Relaxed structures: Mg2HfPd9

One point defect at a time was put into Mg2HfPd9: Pd-on-Mg antisite; Pd vacancy (site 2 of 4). The perfect cell has 48 atoms. Its lattice was held, and the atoms relaxed.

Mg2HfPd9 (P4/mmm), relaxed in r2SCAN:
{"group": "P4/mmm", "cell": {"a": 3.954, "c": 11.844}, "sites": [["Hf", "1a", 0, 0, 0], ["Mg", "2g", 0, 0, 0.3362], ["Pd", "1c", 0.5, 0.5, 0], ["Pd", "2e", 0, 0.5, 0.5], ["Pd", "2h", 0.5, 0.5, 0.3327], ["Pd", "4i", 0, 0.5, 0.1665]]}

Mg2HfPd9 (P4/mmm), relaxed in PBEsol:
{"group": "P4/mmm", "cell": {"a": 3.929, "c": 11.759}, "sites": [["Hf", "1a", 0, 0, 0], ["Mg", "2g", 0, 0, 0.3362], ["Pd", "1c", 0.5, 0.5, 0], ["Pd", "2e", 0, 0.5, 0.5], ["Pd", "2h", 0.5, 0.5, 0.333], ["Pd", "4i", 0, 0.5, 0.1669]]}

A neutral Pd-on-Mg antisite in Mg2HfPd9 (P4/mmm), 48-atom cell, relaxed in r2SCAN:
{"group": "I4mm", "cell": {"a": 7.907, "c": 23.688}, "sites": [["Hf", "2a", 0, 0, 0.4994], ["Hf", "2a", 0, 0, 0.9987], ["Hf", "4b", 0, 0.5, 0.0001], ["Mg", "2a", 0, 0, 0.3325], ["Mg", "2a", 0, 0, 0.6685], ["Mg", "2a", 0, 0, 0.8324], ["Mg", "4b", 0, 0.5, 0.1684], ["Mg", "4b", 0, 0.5, 0.3313], ["Pd", "2a", 0, 0, 0.1682], ["Pd", "8c", 0.2489, 0.2489, 0.1665], ["Pd", "8c", 0.2499, 0.2499, 0.0002], ["Pd", "8c", 0.25, 0.25, 0.8335], ["Pd", "8d", 0, 0.2482, 0.2495], ["Pd", "8d", 0, 0.2486, 0.0833], ["Pd", "8d", 0, 0.2492, 0.7501], ["Pd", "8d", 0, 0.2495, 0.5832], ["Pd", "8d", 0, 0.2498, 0.417], ["Pd", "8d", 0, 0.2503, 0.9167]]}

A neutral Pd-on-Mg antisite in Mg2HfPd9 (P4/mmm), 48-atom cell, relaxed in PBEsol:
{"group": "I4mm", "cell": {"a": 7.858, "c": 23.517}, "sites": [["Hf", "2a", 0, 0, 0.4996], ["Hf", "2a", 0, 0, 0.9988], ["Hf", "4b", 0, 0.5, 0.0001], ["Mg", "2a", 0, 0, 0.3326], ["Mg", "2a", 0, 0, 0.6683], ["Mg", "2a", 0, 0, 0.8324], ["Mg", "4b", 0, 0.5, 0.1682], ["Mg", "4b", 0, 0.5, 0.3314], ["Pd", "2a", 0, 0, 0.1683], ["Pd", "8c", 0.2483, 0.2483, 0.1667], ["Pd", "8c", 0.2499, 0.2499, 0.0002], ["Pd", "8c", 0.25, 0.25, 0.3334], ["Pd", "8d", 0, 0.2478, 0.2493], ["Pd", "8d", 0, 0.2482, 0.0837], ["Pd", "8d", 0, 0.2494, 0.7501], ["Pd", "8d", 0, 0.2496, 0.5835], ["Pd", "8d", 0, 0.2498, 0.4168], ["Pd", "8d", 0, 0.2503, 0.9165]]}

A neutral Pd vacancy (site 2 of 4) in Mg2HfPd9 (P4/mmm), 48-atom cell, relaxed in r2SCAN:
{"group": "Immm", "cell": {"a": 7.907, "b": 7.907, "c": 23.688}, "sites": [["Hf", "8m", 0.2496, 0.5, 0.25], ["Mg", "8m", 0.2447, 0, 0.0801], ["Mg", "8m", 0.2482, 0, 0.4184], ["Pd", "2b", 0, 0.5, 0.5], ["Pd", "2c", 0, 0, 0.5], ["Pd", "2d", 0, 0.5, 0], ["Pd", "4i", 0, 0, 0.1663], ["Pd", "4i", 0, 0, 0.3336], ["Pd", "4j", 0, 0.5, 0.1669], ["Pd", "4j", 0, 0.5, 0.3338], ["Pd", "8l", 0, 0.2491, 0.0825], ["Pd", "8l", 0, 0.2496, 0.25], ["Pd", "8l", 0, 0.2519, 0.417], ["Pd", "8n", 0.2461, 0.2482, 0], ["Pd", "16o", 0.2498, 0.2494, 0.1662]]}

A neutral Pd vacancy (site 2 of 4) in Mg2HfPd9 (P4/mmm), 48-atom cell, relaxed in PBEsol:
{"group": "Immm", "cell": {"a": 7.858, "b": 7.858, "c": 23.517}, "sites": [["Hf", "8m", 0.2495, 0.5, 0.25], ["Mg", "8m", 0.2436, 0, 0.08], ["Mg", "8m", 0.2482, 0, 0.4181], ["Pd", "2b", 0, 0.5, 0.5], ["Pd", "2c", 0, 0, 0.5], ["Pd", "2d", 0, 0.5, 0], ["Pd", "4i", 0, 0, 0.1662], ["Pd", "4i", 0, 0, 0.3337], ["Pd", "4j", 0, 0.5, 0.1669], ["Pd", "4j", 0, 0.5, 0.334], ["Pd", "8l", 0, 0.2496, 0.2501], ["Pd", "8l", 0, 0.2503, 0.0825], ["Pd", "8l", 0, 0.2522, 0.4171], ["Pd", "8n", 0.2468, 0.2496, 0], ["Pd", "16o", 0.2498, 0.2492, 0.1661]]}
